Relaxed structures: Cd3Be3Se4Te2

In Cd3Be3Se4Te2, every Cd atom was replaced by Mg, Sn or Hg. Each began in the structure of Cd3Be3Se4Te2, and the atoms and the lattice relaxed within its symmetry.

Cd3Be3Se4Te2 (P3m1), relaxed in r2SCAN (our DFT code):
{"group": "P3m1", "cell": {"a": 4.082, "c": 20.522}, "sites": [["Be", "1a", 0, 0, 0.9987], ["Be", "1b", "1/3", "2/3", 0.6792], ["Be", "1c", "2/3", "1/3", 0.3193], ["Cd", "1a", 0, 0, 0.4934], ["Cd", "1b", "1/3", "2/3", 0.1576], ["Cd", "1c", "2/3", "1/3", 0.8377], ["Se", "1a", 0, 0, 0.892], ["Se", "1b", "1/3", "2/3", 0.0298], ["Se", "1c", "2/3", "1/3", 0.2121], ["Se", "1c", "2/3", "1/3", 0.7098], ["Te", "1a", 0, 0, 0.3584], ["Te", "1b", "1/3", "2/3", 0.5618]]}

Cd3Be3Se4Te2 (P3m1), relaxed in PBEsol (our DFT code):
{"group": "P3m1", "cell": {"a": 4.045, "c": 20.339}, "sites": [["Be", "1a", 0, 0, 0.9994], ["Be", "1b", "1/3", "2/3", 0.6797], ["Be", "1c", "2/3", "1/3", 0.3198], ["Cd", "1a", 0, 0, 0.4933], ["Cd", "1b", "1/3", "2/3", 0.1573], ["Cd", "1c", "2/3", "1/3", 0.8374], ["Se", "1a", 0, 0, 0.892], ["Se", "1b", "1/3", "2/3", 0.0294], ["Se", "1c", "2/3", "1/3", 0.2122], ["Se", "1c", "2/3", "1/3", 0.7092], ["Te", "1a", 0, 0, 0.3583], ["Te", "1b", "1/3", "2/3", 0.562]]}

Cd3Be3Se4Te2 (P3m1), relaxed in r2SCAN+SOC (our DFT code):
{"group": "P3m1", "cell": {"a": 4.081, "c": 20.523}, "sites": [["Be", "1a", 0, 0, 0.9988], ["Be", "1b", "1/3", "2/3", 0.6792], ["Be", "1c", "2/3", "1/3", 0.3193], ["Cd", "1a", 0, 0, 0.4934], ["Cd", "1b", "1/3", "2/3", 0.1575], ["Cd", "1c", "2/3", "1/3", 0.8378], ["Se", "1a", 0, 0, 0.892], ["Se", "1b", "1/3", "2/3", 0.0298], ["Se", "1c", "2/3", "1/3", 0.2121], ["Se", "1c", "2/3", "1/3", 0.7098], ["Te", "1a", 0, 0, 0.3584], ["Te", "1b", "1/3", "2/3", 0.5619]]}

Cd3Be3Se4Te2 (P3m1), relaxed in TM (VASP):
{"group": "P3m1", "cell": {"a": 4.029, "c": 20.539}, "sites": [["Be", "1a", 0, 0, 0.9994], ["Be", "1b", "1/3", "2/3", 0.6794], ["Be", "1c", "2/3", "1/3", 0.3199], ["Cd", "1a", 0, 0, 0.4924], ["Cd", "1b", "1/3", "2/3", 0.1565], ["Cd", "1c", "2/3", "1/3", 0.8363], ["Se", "1a", 0, 0, 0.893], ["Se", "1b", "1/3", "2/3", 0.0294], ["Se", "1c", "2/3", "1/3", 0.2134], ["Se", "1c", "2/3", "1/3", 0.709], ["Te", "1a", 0, 0, 0.3584], ["Te", "1b", "1/3", "2/3", 0.5628]]}

Cd3Be3Se4Te2 (P3m1), relaxed in r2SCANh (our DFT code):
{"group": "P3m1", "cell": {"a": 4.076, "c": 20.489}, "sites": [["Be", "1a", 0, 0, 0.9987], ["Be", "1b", "1/3", "2/3", 0.6791], ["Be", "1c", "2/3", "1/3", 0.3193], ["Cd", "1a", 0, 0, 0.4935], ["Cd", "1b", "1/3", "2/3", 0.1577], ["Cd", "1c", "2/3", "1/3", 0.8378], ["Se", "1a", 0, 0, 0.8919], ["Se", "1b", "1/3", "2/3", 0.0298], ["Se", "1c", "2/3", "1/3", 0.2121], ["Se", "1c", "2/3", "1/3", 0.7098], ["Te", "1a", 0, 0, 0.3585], ["Te", "1b", "1/3", "2/3", 0.5617]]}

Cd3Be3Se4Te2 (P3m1), relaxed in HSE06 (VASP):
{"group": "P3m1", "cell": {"a": 4.077, "c": 20.504}, "sites": [["Be", "1a", 0, 0, 0.9988], ["Be", "1b", "1/3", "2/3", 0.679], ["Be", "1c", "2/3", "1/3", 0.3196], ["Cd", "1a", 0, 0, 0.4936], ["Cd", "1b", "1/3", "2/3", 0.1577], ["Cd", "1c", "2/3", "1/3", 0.8376], ["Se", "1a", 0, 0, 0.8922], ["Se", "1b", "1/3", "2/3", 0.0296], ["Se", "1c", "2/3", "1/3", 0.2125], ["Se", "1c", "2/3", "1/3", 0.7093], ["Te", "1a", 0, 0, 0.3582], ["Te", "1b", "1/3", "2/3", 0.5619]]}

Mg3Be3Se4Te2 (P3m1), relaxed in PBEsol (our DFT code):
{"group": "P3m1", "cell": {"a": 3.995, "c": 20.177}, "sites": [["Be", "1a", 0, 0, 0.9986], ["Be", "1b", "1/3", "2/3", 0.6811], ["Be", "1c", "2/3", "1/3", 0.317], ["Mg", "1a", 0, 0, 0.4955], ["Mg", "1b", "1/3", "2/3", 0.1579], ["Mg", "1c", "2/3", "1/3", 0.8397], ["Se", "1a", 0, 0, 0.8895], ["Se", "1b", "1/3", "2/3", 0.0306], ["Se", "1c", "2/3", "1/3", 0.2078], ["Se", "1c", "2/3", "1/3", 0.7123], ["Te", "1a", 0, 0, 0.358], ["Te", "1b", "1/3", "2/3", 0.562]]}

Mg3Be3Se4Te2 (P3m1), relaxed in r2SCAN+SOC (our DFT code):
{"group": "P3m1", "cell": {"a": 4.029, "c": 20.206}, "sites": [["Be", "1a", 0, 0, 0.9981], ["Be", "1b", "1/3", "2/3", 0.6809], ["Be", "1c", "2/3", "1/3", 0.3166], ["Mg", "1a", 0, 0, 0.4961], ["Mg", "1b", "1/3", "2/3", 0.1585], ["Mg", "1c", "2/3", "1/3", 0.8405], ["Se", "1a", 0, 0, 0.8888], ["Se", "1b", "1/3", "2/3", 0.0313], ["Se", "1c", "2/3", "1/3", 0.2069], ["Se", "1c", "2/3", "1/3", 0.7132], ["Te", "1a", 0, 0, 0.3584], ["Te", "1b", "1/3", "2/3", 0.561]]}

Mg3Be3Se4Te2 (P3m1), relaxed in r2SCANh (our DFT code):
{"group": "P3m1", "cell": {"a": 4.023, "c": 20.18}, "sites": [["Be", "1a", 0, 0, 0.9981], ["Be", "1b", "1/3", "2/3", 0.6808], ["Be", "1c", "2/3", "1/3", 0.3167], ["Mg", "1a", 0, 0, 0.496], ["Mg", "1b", "1/3", "2/3", 0.1585], ["Mg", "1c", "2/3", "1/3", 0.8404], ["Se", "1a", 0, 0, 0.8888], ["Se", "1b", "1/3", "2/3", 0.0313], ["Se", "1c", "2/3", "1/3", 0.207], ["Se", "1c", "2/3", "1/3", 0.7131], ["Te", "1a", 0, 0, 0.3584], ["Te", "1b", "1/3", "2/3", 0.561]]}

Mg3Be3Se4Te2 (P3m1), relaxed in HSE06 (VASP):
{"group": "P3m1", "cell": {"a": 4.016, "c": 20.182}, "sites": [["Be", "1a", 0, 0, 0.9982], ["Be", "1b", "1/3", "2/3", 0.6809], ["Be", "1c", "2/3", "1/3", 0.3168], ["Mg", "1a", 0, 0, 0.4959], ["Mg", "1b", "1/3", "2/3", 0.1584], ["Mg", "1c", "2/3", "1/3", 0.8402], ["Se", "1a", 0, 0, 0.889], ["Se", "1b", "1/3", "2/3", 0.0311], ["Se", "1c", "2/3", "1/3", 0.2073], ["Se", "1c", "2/3", "1/3", 0.7128], ["Te", "1a", 0, 0, 0.3581], ["Te", "1b", "1/3", "2/3", 0.5612]]}

Sn3Be3Se4Te2 (P3m1), unstable to distortion according to a learned potential, relaxed in PBEsol (our DFT code):
{"group": "P3m1", "cell": {"a": 3.821, "c": 25.411}, "sites": [["Be", "1a", 0, 0, 0.9986], ["Be", "1b", "1/3", "2/3", 0.676], ["Be", "1c", "2/3", "1/3", 0.3143], ["Se", "1a", 0, 0, 0.9048], ["Se", "1b", "1/3", "2/3", 0.0177], ["Se", "1c", "2/3", "1/3", 0.2245], ["Se", "1c", "2/3", "1/3", 0.6935], ["Sn", "1a", 0, 0, 0.4993], ["Sn", "1b", "1/3", "2/3", 0.161], ["Sn", "1c", "2/3", "1/3", 0.842], ["Te", "1a", 0, 0, 0.3475], ["Te", "1b", "1/3", "2/3", 0.5709]]}

Sn3Be3Se4Te2 (P3m1), unstable to distortion according to a learned potential, relaxed in r2SCAN+SOC (our DFT code):
{"group": "P3m1", "cell": {"a": 3.852, "c": 27.165}, "sites": [["Be", "1a", 0, 0, 0.0012], ["Be", "1b", "1/3", "2/3", 0.6811], ["Be", "1c", "2/3", "1/3", 0.3124], ["Se", "1a", 0, 0, 0.9056], ["Se", "1b", "1/3", "2/3", 0.0157], ["Se", "1c", "2/3", "1/3", 0.2243], ["Se", "1c", "2/3", "1/3", 0.691], ["Sn", "1a", 0, 0, 0.4988], ["Sn", "1b", "1/3", "2/3", 0.1662], ["Sn", "1c", "2/3", "1/3", 0.8479], ["Te", "1a", 0, 0, 0.3409], ["Te", "1b", "1/3", "2/3", 0.565]]}

Sn3Be3Se4Te2 (P3m1), unstable to distortion according to a learned potential, relaxed in r2SCANh (our DFT code):
{"group": "P3m1", "cell": {"a": 3.849, "c": 27.333}, "sites": [["Be", "1a", 0, 0, 0.0011], ["Be", "1b", "1/3", "2/3", 0.6794], ["Be", "1c", "2/3", "1/3", 0.3164], ["Se", "1a", 0, 0, 0.9024], ["Se", "1b", "1/3", "2/3", 0.0137], ["Se", "1c", "2/3", "1/3", 0.2261], ["Se", "1c", "2/3", "1/3", 0.6897], ["Sn", "1a", 0, 0, 0.4995], ["Sn", "1b", "1/3", "2/3", 0.169], ["Sn", "1c", "2/3", "1/3", 0.8455], ["Te", "1a", 0, 0, 0.3424], ["Te", "1b", "1/3", "2/3", 0.5649]]}

Sn3Be3Se4Te2 (P3m1), unstable to distortion according to a learned potential, relaxed in HSE06 (VASP):
{"group": "P3m1", "cell": {"a": 3.847, "c": 26.944}, "sites": [["Be", "1a", 0, 0, 0.9992], ["Be", "1b", "1/3", "2/3", 0.6761], ["Be", "1c", "2/3", "1/3", 0.3166], ["Se", "1a", 0, 0, 0.9032], ["Se", "1b", "1/3", "2/3", 0.0137], ["Se", "1c", "2/3", "1/3", 0.2268], ["Se", "1c", "2/3", "1/3", 0.6892], ["Sn", "1a", 0, 0, 0.5006], ["Sn", "1b", "1/3", "2/3", 0.1686], ["Sn", "1c", "2/3", "1/3", 0.8452], ["Te", "1a", 0, 0, 0.3434], ["Te", "1b", "1/3", "2/3", 0.5673]]}

Hg3Be3Se4Te2 (P3m1), relaxed in PBEsol (our DFT code):
{"group": "P3m1", "cell": {"a": 4.052, "c": 20.435}, "sites": [["Be", "1a", 0, 0, 0.0002], ["Be", "1b", "1/3", "2/3", 0.6801], ["Be", "1c", "2/3", "1/3", 0.3207], ["Hg", "1a", 0, 0, 0.4911], ["Hg", "1b", "1/3", "2/3", 0.1559], ["Hg", "1c", "2/3", "1/3", 0.8359], ["Se", "1a", 0, 0, 0.8936], ["Se", "1b", "1/3", "2/3", 0.029], ["Se", "1c", "2/3", "1/3", 0.2142], ["Se", "1c", "2/3", "1/3", 0.7085], ["Te", "1a", 0, 0, 0.3583], ["Te", "1b", "1/3", "2/3", 0.5625]]}

Hg3Be3Se4Te2 (P3m1), relaxed in r2SCAN+SOC (our DFT code):
{"group": "P3m1", "cell": {"a": 4.078, "c": 20.576}, "sites": [["Be", "1a", 0, 0, 0.9996], ["Be", "1b", "1/3", "2/3", 0.6797], ["Be", "1c", "2/3", "1/3", 0.3203], ["Hg", "1a", 0, 0, 0.491], ["Hg", "1b", "1/3", "2/3", 0.156], ["Hg", "1c", "2/3", "1/3", 0.8362], ["Se", "1a", 0, 0, 0.8935], ["Se", "1b", "1/3", "2/3", 0.0296], ["Se", "1c", "2/3", "1/3", 0.2141], ["Se", "1c", "2/3", "1/3", 0.7092], ["Te", "1a", 0, 0, 0.3586], ["Te", "1b", "1/3", "2/3", 0.5621]]}

Hg3Be3Se4Te2 (P3m1), relaxed in TM (VASP):
{"group": "P3m1", "cell": {"a": 4.023, "c": 20.708}, "sites": [["Be", "1a", 0, 0, 0.0001], ["Be", "1b", "1/3", "2/3", 0.6796], ["Be", "1c", "2/3", "1/3", 0.3209], ["Hg", "1a", 0, 0, 0.4898], ["Hg", "1b", "1/3", "2/3", 0.1545], ["Hg", "1c", "2/3", "1/3", 0.8342], ["Se", "1a", 0, 0, 0.895], ["Se", "1b", "1/3", "2/3", 0.0292], ["Se", "1c", "2/3", "1/3", 0.216], ["Se", "1c", "2/3", "1/3", 0.7083], ["Te", "1a", 0, 0, 0.3587], ["Te", "1b", "1/3", "2/3", 0.5636]]}

Hg3Be3Se4Te2 (P3m1), relaxed in r2SCANh (our DFT code):
{"group": "P3m1", "cell": {"a": 4.081, "c": 20.517}, "sites": [["Be", "1a", 0, 0, 0.9994], ["Be", "1b", "1/3", "2/3", 0.6788], ["Be", "1c", "2/3", "1/3", 0.3208], ["Hg", "1a", 0, 0, 0.4918], ["Hg", "1b", "1/3", "2/3", 0.1564], ["Hg", "1c", "2/3", "1/3", 0.8357], ["Se", "1a", 0, 0, 0.8933], ["Se", "1b", "1/3", "2/3", 0.0297], ["Se", "1c", "2/3", "1/3", 0.2142], ["Se", "1c", "2/3", "1/3", 0.7089], ["Te", "1a", 0, 0, 0.3589], ["Te", "1b", "1/3", "2/3", 0.5621]]}

Hg3Be3Se4Te2 (P3m1), relaxed in HSE06 (VASP):
{"group": "P3m1", "cell": {"a": 4.088, "c": 20.501}, "sites": [["Be", "1a", 0, 0, 0.9994], ["Be", "1b", "1/3", "2/3", 0.6787], ["Be", "1c", "2/3", "1/3", 0.3209], ["Hg", "1a", 0, 0, 0.4921], ["Hg", "1b", "1/3", "2/3", 0.1568], ["Hg", "1c", "2/3", "1/3", 0.8359], ["Se", "1a", 0, 0, 0.8932], ["Se", "1b", "1/3", "2/3", 0.0295], ["Se", "1c", "2/3", "1/3", 0.2143], ["Se", "1c", "2/3", "1/3", 0.7085], ["Te", "1a", 0, 0, 0.3587], ["Te", "1b", "1/3", "2/3", 0.562]]}

Mg3Be3Se4Te2 (P3m1), held on the lattice of Cd3Be3Se4Te2, relaxed in r2SCAN (our DFT code):
{"group": "P3m1", "cell": {"a": 4.082, "c": 20.523}, "sites": [["Be", "1a", 0, 0, 0.9975], ["Be", "1b", "1/3", "2/3", 0.6802], ["Be", "1c", "2/3", "1/3", 0.3163], ["Mg", "1a", 0, 0, 0.4965], ["Mg", "1b", "1/3", "2/3", 0.1589], ["Mg", "1c", "2/3", "1/3", 0.8408], ["Se", "1a", 0, 0, 0.8888], ["Se", "1b", "1/3", "2/3", 0.0316], ["Se", "1c", "2/3", "1/3", 0.207], ["Se", "1c", "2/3", "1/3", 0.7134], ["Te", "1a", 0, 0, 0.3584], ["Te", "1b", "1/3", "2/3", 0.5607]]}

Mg3Be3Se4Te2 (P3m1), held on the lattice of Cd3Be3Se4Te2, relaxed in PBEsol (our DFT code):
{"group": "P3m1", "cell": {"a": 4.045, "c": 20.339}, "sites": [["Be", "1a", 0, 0, 0.9982], ["Be", "1b", "1/3", "2/3", 0.6807], ["Be", "1c", "2/3", "1/3", 0.3169], ["Mg", "1a", 0, 0, 0.496], ["Mg", "1b", "1/3", "2/3", 0.1584], ["Mg", "1c", "2/3", "1/3", 0.8402], ["Se", "1a", 0, 0, 0.8894], ["Se", "1b", "1/3", "2/3", 0.0308], ["Se", "1c", "2/3", "1/3", 0.2077], ["Se", "1c", "2/3", "1/3", 0.7124], ["Te", "1a", 0, 0, 0.3578], ["Te", "1b", "1/3", "2/3", 0.5615]]}

Mg3Be3Se4Te2 (P3m1), held on the lattice of Cd3Be3Se4Te2, relaxed in r2SCAN+SOC (our DFT code):
{"group": "P3m1", "cell": {"a": 4.081, "c": 20.523}, "sites": [["Be", "1a", 0, 0, 0.9975], ["Be", "1b", "1/3", "2/3", 0.6802], ["Be", "1c", "2/3", "1/3", 0.3163], ["Mg", "1a", 0, 0, 0.4965], ["Mg", "1b", "1/3", "2/3", 0.1588], ["Mg", "1c", "2/3", "1/3", 0.8408], ["Se", "1a", 0, 0, 0.8888], ["Se", "1b", "1/3", "2/3", 0.0316], ["Se", "1c", "2/3", "1/3", 0.207], ["Se", "1c", "2/3", "1/3", 0.7134], ["Te", "1a", 0, 0, 0.3583], ["Te", "1b", "1/3", "2/3", 0.5607]]}

Mg3Be3Se4Te2 (P3m1), held on the lattice of Cd3Be3Se4Te2, relaxed in r2SCANh (our DFT code):
{"group": "P3m1", "cell": {"a": 4.076, "c": 20.49}, "sites": [["Be", "1a", 0, 0, 0.9976], ["Be", "1b", "1/3", "2/3", 0.6802], ["Be", "1c", "2/3", "1/3", 0.3164], ["Mg", "1a", 0, 0, 0.4965], ["Mg", "1b", "1/3", "2/3", 0.1589], ["Mg", "1c", "2/3", "1/3", 0.8408], ["Se", "1a", 0, 0, 0.8888], ["Se", "1b", "1/3", "2/3", 0.0316], ["Se", "1c", "2/3", "1/3", 0.2071], ["Se", "1c", "2/3", "1/3", 0.7133], ["Te", "1a", 0, 0, 0.3584], ["Te", "1b", "1/3", "2/3", 0.5606]]}

Mg3Be3Se4Te2 (P3m1), held on the lattice of Cd3Be3Se4Te2, relaxed in HSE06 (VASP):
{"group": "P3m1", "cell": {"a": 4.077, "c": 20.503}, "sites": [["Be", "1a", 0, 0, 0.9976], ["Be", "1b", "1/3", "2/3", 0.6802], ["Be", "1c", "2/3", "1/3", 0.3165], ["Mg", "1a", 0, 0, 0.4965], ["Mg", "1b", "1/3", "2/3", 0.1589], ["Mg", "1c", "2/3", "1/3", 0.8407], ["Se", "1a", 0, 0, 0.889], ["Se", "1b", "1/3", "2/3", 0.0314], ["Se", "1c", "2/3", "1/3", 0.2074], ["Se", "1c", "2/3", "1/3", 0.713], ["Te", "1a", 0, 0, 0.3581], ["Te", "1b", "1/3", "2/3", 0.5608]]}
